Relaxed structures: Y3In3Ga2N8

One point defect at a time was put into Y3In3Ga2N8: Ga vacancy (site 1 of 2); Ga vacancy (site 2 of 2); In-on-Y antisite (site 3 of 3). The perfect cell has 32 atoms. Its lattice was held, and the atoms relaxed.

Y3In3Ga2N8 (Pm), relaxed in HSE06:
{"group": "Pm", "cell": {"a": 6.116, "b": 3.561, "c": 11.323, "beta": 90.58}, "sites": [["Ga", "1a", 0.9941, 0, 0.2472], ["Ga", "1b", 0.5038, 0.5, 0.2421], ["In", "1a", 0.0012, 0, 0.7498], ["In", "1a", 0.6658, 0, 0.0131], ["In", "1b", 0.1726, 0.5, 0.491], ["N", "1a", 0.0124, 0, 0.5563], ["N", "1a", 0.6642, 0, 0.2887], ["N", "1a", 0.6758, 0, 0.8206], ["N", "1a", 0.9894, 0, 0.0792], ["N", "1b", 0.1579, 0.5, 0.8154], ["N", "1b", 0.1662, 0.5, 0.2944], ["N", "1b", 0.5014, 0.5, 0.5559], ["N", "1b", 0.5038, 0.5, 0.0713], ["Y", "1a", 0.6688, 0, 0.488], ["Y", "1b", 0.155, 0.5, 0.0144], ["Y", "1b", 0.501, 0.5, 0.7542]]}

A neutral Ga vacancy (site 1 of 2) in Y3In3Ga2N8 (Pm), 32-atom cell, spin-polarized, relaxed in r2SCAN:
31
Lattice="-6.1211 3.569 -0.0311 6.1211 3.569 0.0311 -0.0584 -3.569 -11.3689" pbc="T T T"
In -4.119 0 -11.266
Y -0.961 -1.79 -11.211
In 2.113 0 -11.191
Y -0.961 1.79 -11.211
N 0.118 0 -10.572
N -3.088 1.744 -10.593
N 3.034 1.825 -10.562
N 0.036 3.569 -10.458
Ga -3.106 1.788 -8.663
Ga 3.015 1.781 -8.632
Ga -0.013 3.569 -8.559
N -4.101 0 -8.116
N 2.349 0 -8.101
N 4.876 1.464 -7.911
N -1.245 2.105 -7.942
Y 1.952 0 -5.874
In -1.14 1.811 -5.769
Y 1.966 3.569 -5.808
In 4.981 1.758 -5.737
N -0.162 0 -5.08
N -3.161 1.798 -5.049
N 2.96 1.771 -5.018
N -0.121 3.569 -4.996
In -0.039 0 -2.878
Y -3.095 1.791 -2.807
Y 3.026 1.778 -2.775
In -0.021 3.569 -2.818
N -0.982 1.777 -2.095
N -4.174 3.569 -2.069
N -0.982 5.361 -2.095
N 1.98 3.569 -2.004

A neutral Ga vacancy (site 1 of 2) in Y3In3Ga2N8 (Pm), 32-atom cell, spin-polarized, relaxed in PBEsol (doubtful):
31
Lattice="-6.0879 3.5532 -0.0341 6.0879 3.5532 0.0341 -0.0638 -3.5532 -11.3368" pbc="T T T"
In -4.091 0 -11.262
Y -0.93 -1.755 -11.159
In 2.084 0 -11.174
Y -0.93 1.755 -11.159
N -3.064 1.735 -10.58
N 3.024 1.818 -10.546
N 0.129 0 -10.437
N 0.035 3.553 -10.433
Ga -3.121 1.774 -8.654
Ga 2.967 1.78 -8.619
Ga -0.032 3.553 -8.533
N -4.102 0 -8.089
N 2.286 0 -8.105
N 4.809 1.44 -7.881
N -1.279 2.113 -7.915
Y 1.93 0 -5.87
In -1.141 1.803 -5.759
Y 1.947 3.553 -5.787
In 4.947 1.75 -5.725
N -0.162 0 -5.063
N -3.158 1.795 -5.04
N 2.929 1.758 -5.006
N -0.126 3.553 -4.985
In -0.035 0 -2.859
Y -3.056 1.784 -2.807
Y 3.032 1.769 -2.773
In -0.006 3.553 -2.812
N -0.96 1.776 -2.073
N -4.135 3.553 -2.082
N -0.96 5.33 -2.073
N 1.994 3.553 -2.017

A neutral Ga vacancy (site 2 of 2) in Y3In3Ga2N8 (Pm), 32-atom cell, spin-polarized, relaxed in r2SCAN:
31
Lattice="-6.1211 3.569 -0.0311 6.1211 3.569 0.0311 -0.0584 -3.569 -11.3689" pbc="T T T"
In -4.211 -0.08 -11.286
In 1.91 0.08 -11.255
Y -0.997 -1.785 -11.24
Y -1.075 1.785 -11.132
N -3.284 1.785 -10.955
N 3.001 1.785 -10.579
N -0.033 0.003 -10.453
N -0.033 3.566 -10.453
Ga 0.017 0.001 -8.553
Ga 2.985 1.785 -8.643
Ga 0.017 3.568 -8.553
N -1.038 -1.785 -8.026
N 1.874 0.305 -8.021
N 1.874 3.264 -8.021
N -0.66 1.785 -7.896
Y 2.029 0.014 -5.803
In 5.047 1.785 -5.756
Y 2.029 3.555 -5.803
In -1.01 1.785 -5.743
N -3.038 1.785 -5.111
N -0.065 -0.03 -5.007
N 3.053 1.785 -4.964
N -0.065 3.599 -5.007
Y -3.059 1.785 -2.86
In -0.041 -0.025 -2.837
In -0.041 3.594 -2.837
Y 3.027 1.785 -2.719
N -0.967 1.785 -2.12
N -4.163 3.533 -2.092
N 1.958 3.605 -2.061
N -0.986 5.354 -2.01

A neutral Ga vacancy (site 2 of 2) in Y3In3Ga2N8 (Pm), 32-atom cell, spin-polarized, relaxed in PBEsol (doubtful):
31
Lattice="-6.0879 3.5532 -0.0341 6.0879 3.5532 0.0341 -0.0638 -3.5532 -11.3368" pbc="T T T"
In -4.176 -0.063 -11.262
Y -1 -1.777 -11.221
In 1.912 0.063 -11.227
Y -1.043 1.777 -11.102
N -3.215 1.777 -11.036
N 2.981 1.777 -10.547
N -0.025 -0.016 -10.42
N -0.025 3.569 -10.42
Ga 2.969 1.777 -8.608
Ga 0.02 -0.006 -8.521
Ga 0.02 3.559 -8.521
N -1.041 -1.777 -7.994
N 1.865 0.306 -7.967
N 1.865 3.247 -7.967
N -0.654 1.777 -7.882
Y 2.004 0.022 -5.764
Y 2.004 3.531 -5.764
In -1.024 1.777 -5.749
In 4.997 1.777 -5.731
N -3.042 1.777 -5.101
N -0.085 -0.027 -5
N -0.085 3.581 -5
N 3.021 1.777 -4.902
Y -3.051 1.777 -2.865
In -0.055 -0.02 -2.842
In -0.055 3.573 -2.842
Y 3.008 1.777 -2.657
N -0.976 1.777 -2.117
N -4.157 3.506 -2.105
N 1.931 3.601 -2.07
N -0.963 5.33 -2

A neutral Ga vacancy (site 2 of 2) in Y3In3Ga2N8 (Pm), 32-atom cell, spin-polarized, relaxed in HSE06:
31
Lattice="-6.1155 3.561 -0.0305 6.1155 3.561 0.0305 -0.0575 -3.561 -11.323" pbc="T T T"
Y -0.999 -1.781 -11.195
In -4.208 -0.084 -11.246
In 1.908 0.084 -11.215
Y -1.064 1.781 -11.097
N -3.276 1.781 -10.907
N 2.997 1.781 -10.541
N -0.029 0.003 -10.422
N -0.029 3.558 -10.422
Ga 2.985 1.781 -8.602
Ga 0.014 -0.001 -8.518
Ga 0.014 3.562 -8.518
N -1.038 -1.781 -7.989
N 1.868 0.306 -7.979
N 1.868 3.255 -7.979
N -0.663 1.781 -7.861
Y 2.023 0.016 -5.77
Y 2.023 3.545 -5.77
In -1.01 1.781 -5.714
In 5.044 1.781 -5.725
N -3.035 1.781 -5.09
N -0.068 -0.029 -4.985
N -0.068 3.59 -4.985
N 3.053 1.781 -4.949
In -0.036 -0.024 -2.823
Y -3.053 1.781 -2.846
In -0.036 3.585 -2.823
Y 3.029 1.781 -2.716
N -0.965 1.781 -2.112
N -4.154 3.528 -2.088
N 1.961 3.594 -2.058
N -0.985 5.342 -2.009

A neutral In-on-Y antisite (site 3 of 3) in Y3In3Ga2N8 (Pm), 32-atom cell, relaxed in r2SCAN:
32
Lattice="-6.1211 3.569 -0.0311 6.1211 3.569 0.0311 -0.0584 -3.569 -11.3689" pbc="T T T"
In -1.021 1.785 -11.257
Y -1.014 -1.785 -11.202
In -4.14 -0.011 -11.235
In 1.981 0.011 -11.203
N -3.091 1.785 -10.591
N -0.029 0.065 -10.489
N 2.982 1.785 -10.543
N -0.029 3.504 -10.489
Ga -0.026 0.043 -8.576
Ga -3.097 1.785 -8.645
Ga 2.991 1.785 -8.611
Ga -0.026 3.526 -8.576
N -1.058 -1.785 -8.058
N -4.114 0.001 -8.135
N 2.007 -0.001 -8.104
N -1.058 1.785 -7.985
Y 1.995 0.001 -5.825
In -1.083 1.785 -5.76
In 5.037 1.785 -5.783
Y 1.995 3.568 -5.825
N -3.106 1.785 -5.064
N -0.099 -0.01 -5.021
N 3.028 1.785 -5.03
N -0.099 3.579 -5.021
In -0.009 0.001 -2.819
Y -3.081 1.785 -2.809
Y 3.061 1.785 -2.764
In -0.009 3.568 -2.819
N -0.976 1.785 -2.09
N -0.958 5.354 -2.053
N -4.134 3.575 -2.048
N 1.987 3.563 -2.017

A neutral In-on-Y antisite (site 3 of 3) in Y3In3Ga2N8 (Pm), 32-atom cell, relaxed in PBEsol:
32
Lattice="-6.0879 3.5532 -0.0341 6.0879 3.5532 0.0341 -0.0638 -3.5532 -11.3368" pbc="T T T"
Y -1.012 -1.777 -11.185
In -4.119 -0.011 -11.212
In 1.969 0.011 -11.178
In -1.02 1.777 -11.23
N -3.079 1.777 -10.56
N -0.035 0.06 -10.461
N 2.967 1.777 -10.511
N -0.035 3.493 -10.461
Ga -3.085 1.777 -8.612
Ga 2.972 1.777 -8.576
Ga -0.03 0.04 -8.545
Ga -0.03 3.513 -8.545
N -4.095 0.001 -8.104
N 1.993 -0.001 -8.07
N -1.056 -1.777 -8.03
N -1.058 1.777 -7.959
Y 1.978 0.001 -5.805
In 5.004 1.777 -5.764
Y 1.978 3.552 -5.805
In -1.083 1.777 -5.745
N -0.102 -0.01 -5.008
N -3.101 1.777 -5.048
N 3 1.777 -5.012
N -0.102 3.563 -5.008
In -0.009 0.001 -2.816
Y -3.065 1.777 -2.809
Y 3.044 1.777 -2.764
In -0.009 3.552 -2.816
N -0.974 1.777 -2.086
N -0.957 5.33 -2.05
N 1.982 3.547 -2.015
N -4.106 3.559 -2.049

A neutral In-on-Y antisite (site 3 of 3) in Y3In3Ga2N8 (Pm), 32-atom cell, relaxed in HSE06:
32
Lattice="-6.1155 3.561 -0.0305 6.1155 3.561 0.0305 -0.0575 -3.561 -11.323" pbc="T T T"
Y -1.015 -1.781 -11.156
In -4.137 -0.011 -11.193
In 1.978 0.011 -11.162
In -1.02 1.781 -11.212
N -3.088 1.781 -10.556
N -0.027 0.064 -10.454
N 2.979 1.781 -10.508
N -0.027 3.497 -10.454
Ga -3.093 1.781 -8.61
Ga 2.989 1.781 -8.575
Ga -0.027 0.042 -8.54
Ga -0.027 3.519 -8.54
N -4.11 0.001 -8.093
N 2.005 -0.001 -8.062
N -1.057 -1.781 -8.02
N -1.058 1.781 -7.95
Y 1.995 0.001 -5.793
In 5.034 1.781 -5.754
Y 1.995 3.56 -5.793
In -1.082 1.781 -5.733
N -0.098 -0.009 -5.004
N -3.099 1.781 -5.042
N 3.029 1.781 -5.009
N -0.098 3.57 -5.004
In -0.009 0.001 -2.807
Y -3.076 1.781 -2.795
Y 3.06 1.781 -2.75
In -0.009 3.56 -2.807
N -0.975 1.781 -2.084
N -4.131 3.567 -2.047
N 1.984 3.555 -2.017
N -0.956 5.342 -2.048
